Computed properties of HfU3N4 (Pm-3m)

HfU3N4 was derived from UN (Fm-3m) by replacing 25% of the U by Hf in an ordered pattern.

How was it computed?
PBEsol: plane-wave DFT, gave the structure
HSE06: hybrid DFT, relaxed for itself

Computing times, on virtual CPUs of a shared AMD EPYC server
Method | k-points | One run
PBEsol | 8×8×8 | 56 s on 1 CPU
r2SCAN | 8×8×8 | 63 s on 1 CPU
HSE06 | 7×7×7 | 2.9 min on 16 CPUs
HISS | 7×7×7 | 3 min on 16 CPUs
One run is the wall time to compute the 8-atom cell from scratch, at fixed geometry with those k-points, plus any analysis of its bands, orbitals and charges, which differs between methods.

In compounds of U, Np and Pu the orbital moment opposes the spin and is usually the larger, so a spin moment doesn't compare with a measured moment. Several 5f metals to which DFT gives moments, such as δ-Pu and UAl2, really have no magnetic order. Spin-orbit coupling is strong in a 5f shell, and a method leaves it out unless its name or settings say otherwise. PBEsol: Without a Hubbard U, the 5f levels lie too near the Fermi level, and PBEsol's volumes for magnetic 5f compounds are typically 4 to 5% below the measured ones. HSE06: A partly filled 5f shell can settle in one of several states, which need not be the lowest, nor the same in every cell. HSE06 tends to make a metal's bands too wide and its moments too large, so a GGA is often nearer to measurement. The spins were started parallel, and another order may lie lower.

Where are the atoms?
The crystal is cubic (Pm-3m). Its primitive cell in extended XYZ format, in Å:
8
Lattice="0 0 4.735 4.735 0 0 0 4.735 0" pbc="T T T"
N 0 0 0
N 2.368 2.368 0
N 0 2.368 2.368
N 2.368 0 2.368
Hf 2.368 2.368 2.368
U 0 0 2.368
U 2.368 0 0
U 0 2.368 0

What does the calculation predict?
Formation energy (eV/atom): PBEsol gives −1.483
Spin moment per atom (μB): PBEsol gives 0.33, HSE06 gives 0.46
Volume per atom (Å³): PBEsol gives 13.27
Bulk modulus (GPa): PBEsol gives 254

It has no band gap in PBEsol, and the states at the Fermi level are mainly U f. It has none in HSE06 or HISS either. The hybrid HISS in a DFT program disagrees on the spin moment per atom, giving 0.85 μB.

What is known of its stability?
At 0 K, PBEsol finds no imaginary vibration at the zone centre. Its PBEsol energy of mixing from UN and HfN in the Fm-3m structure is −9 meV/atom.